Relaxed structures: HfMoCN

In HfMoCN, every Mo atom was replaced by Ti, V or Zr. Each began in the structure of HfMoCN, and the atoms and the lattice relaxed within its symmetry.

HfMoCN (Pmn21), relaxed in PBEsol (our DFT code):
{"group": "Pmn2_1", "cell": {"a": 3.033, "b": 5.657, "c": 5.223}, "sites": [["C", "2a", 0, 0.4972, 0.6674], ["Hf", "2a", 0, 0.237, 0.999], ["Mo", "2a", 0, 0.7354, 0.9923], ["N", "2a", 0, 0.0059, 0.3414]]}

HfMoCN (Pmn21), relaxed in BEEF-vdW (VASP):
{"group": "Pmn2_1", "cell": {"a": 3.077, "b": 5.69, "c": 5.292}, "sites": [["C", "2a", 0, 0.4972, 0.6675], ["Hf", "2a", 0, 0.2352, 0.9997], ["Mo", "2a", 0, 0.7319, 0.9914], ["N", "2a", 0, 0.0033, 0.3414]]}

HfMoCN (Pmn21), relaxed in r2SCAN+D3(BJ) (our DFT code):
{"group": "Pmn2_1", "cell": {"a": 3.065, "b": 5.62, "c": 5.272}, "sites": [["C", "2a", 0, 0.4962, 0.6677], ["Hf", "2a", 0, 0.2353, 0.0001], ["Mo", "2a", 0, 0.7322, 0.991], ["N", "2a", 0, 0.0031, 0.3413]]}

HfTiCN (Pmn21), relaxed in PBEsol (our DFT code):
{"group": "Pmn2_1", "cell": {"a": 3.11, "b": 5.41, "c": 5.385}, "sites": [["C", "2a", 0, 0.4947, 0.6647], ["Hf", "2a", 0, 0.2429, 0.0004], ["N", "2a", 0, 0.0084, 0.3376], ["Ti", "2a", 0, 0.7404, 0.9973]]}

HfTiCN (Pmn21), relaxed in BEEF-vdW (VASP):
{"group": "Pmn2_1", "cell": {"a": 3.144, "b": 5.458, "c": 5.439}, "sites": [["C", "2a", 0, 0.4959, 0.6651], ["Hf", "2a", 0, 0.2407, 0.0004], ["N", "2a", 0, 0.0076, 0.3374], ["Ti", "2a", 0, 0.7365, 0.997]]}

HfTiCN (Pmn21), relaxed in r2SCAN+D3(BJ) (our DFT code):
{"group": "Pmn2_1", "cell": {"a": 3.123, "b": 5.406, "c": 5.408}, "sites": [["C", "2a", 0, 0.4954, 0.665], ["Hf", "2a", 0, 0.2419, 0.0004], ["N", "2a", 0, 0.0077, 0.3372], ["Ti", "2a", 0, 0.7383, 0.9975]]}

HfVCN (Pmn21), relaxed in PBEsol (our DFT code):
{"group": "Pmn2_1", "cell": {"a": 3.001, "b": 5.745, "c": 4.943}, "sites": [["C", "2a", 0, 0.5238, 0.635], ["Hf", "2a", 0, 0.1902, 0.9581], ["N", "2a", 0, 0.0905, 0.4439], ["V", "2a", 0, 0.6842, 0.963]]}

HfVCN (Pmn21), relaxed in BEEF-vdW (VASP):
{"group": "Pmn2_1", "cell": {"a": 3.036, "b": 5.787, "c": 5.006}, "sites": [["C", "2a", 0, 0.5249, 0.6353], ["Hf", "2a", 0, 0.1912, 0.9573], ["N", "2a", 0, 0.0884, 0.4439], ["V", "2a", 0, 0.6832, 0.9635]]}

HfVCN (Pmn21), relaxed in r2SCAN+D3(BJ) (our DFT code):
{"group": "Pmn2_1", "cell": {"a": 3.012, "b": 5.746, "c": 4.961}, "sites": [["C", "2a", 0, 0.5261, 0.6354], ["Hf", "2a", 0, 0.1901, 0.955], ["N", "2a", 0, 0.0909, 0.4457], ["V", "2a", 0, 0.6818, 0.9639]]}

HfZrCN (Pmn21), relaxed in r2SCAN (our DFT code):
{"group": "Pmn2_1", "cell": {"a": 3.249, "b": 5.634, "c": 5.632}, "sites": [["C", "2a", 0, 0.5031, 0.6666], ["Hf", "2a", 0, 0.252, 0.9996], ["N", "2a", 0, 0.9959, 0.3337], ["Zr", "2a", 0, 0.7488, 0.0001]]}

HfZrCN (Pmn21), relaxed in PBEsol (our DFT code):
{"group": "Pmn2_1", "cell": {"a": 3.222, "b": 5.621, "c": 5.582}, "sites": [["C", "2a", 0, 0.5028, 0.6665], ["Hf", "2a", 0, 0.2512, 0.9998], ["N", "2a", 0, 0.9965, 0.3336], ["Zr", "2a", 0, 0.749, 0.0001]]}

HfZrCN (Pmn21), relaxed in BEEF-vdW (VASP):
{"group": "Pmn2_1", "cell": {"a": 3.252, "b": 5.672, "c": 5.637}, "sites": [["C", "2a", 0, 0.5032, 0.6666], ["Hf", "2a", 0, 0.2511, 0.9997], ["N", "2a", 0, 0.9957, 0.3337], ["Zr", "2a", 0, 0.7475, 0]]}

HfZrCN (Pmn21), relaxed in r2SCAN+D3(BJ) (our DFT code):
{"group": "Pmn2_1", "cell": {"a": 3.238, "b": 5.619, "c": 5.612}, "sites": [["C", "2a", 0, 0.503, 0.6666], ["Hf", "2a", 0, 0.2518, 0.9996], ["N", "2a", 0, 0.996, 0.3337], ["Zr", "2a", 0, 0.7489, 0.0001]]}

HfZrCN (Pmn21), held on the lattice of HfMoCN, relaxed in r2SCAN (our DFT code):
{"group": "Pmn2_1", "cell": {"a": 3.078, "b": 5.629, "c": 5.296}, "sites": [["C", "2a", 0, 0.5032, 0.6658], ["Hf", "2a", 0, 0.2506, 0.9998], ["N", "2a", 0, 0.9968, 0.3343], ["Zr", "2a", 0, 0.7482, 0.0001]]}

HfZrCN (Pmn21), held on the lattice of HfMoCN, relaxed in PBEsol (our DFT code):
{"group": "Pmn2_1", "cell": {"a": 3.033, "b": 5.657, "c": 5.223}, "sites": [["C", "2a", 0, 0.5031, 0.6658], ["Hf", "2a", 0, 0.2498, 0.9999], ["N", "2a", 0, 0.9973, 0.3342], ["Zr", "2a", 0, 0.7484, 0.0001]]}

HfZrCN (Pmn21), held on the lattice of HfMoCN, relaxed in BEEF-vdW (VASP):
{"group": "Pmn2_1", "cell": {"a": 3.078, "b": 5.689, "c": 5.292}, "sites": [["C", "2a", 0, 0.5033, 0.6656], ["Hf", "2a", 0, 0.2497, 0.9999], ["N", "2a", 0, 0.9969, 0.3344], ["Zr", "2a", 0, 0.7468, 0.0001]]}

HfZrCN (Pmn21), held on the lattice of HfMoCN, relaxed in r2SCAN+D3(BJ) (our DFT code):
{"group": "Pmn2_1", "cell": {"a": 3.065, "b": 5.62, "c": 5.272}, "sites": [["C", "2a", 0, 0.5032, 0.6657], ["Hf", "2a", 0, 0.2505, 0.9998], ["N", "2a", 0, 0.9969, 0.3344], ["Zr", "2a", 0, 0.7482, 0.0001]]}
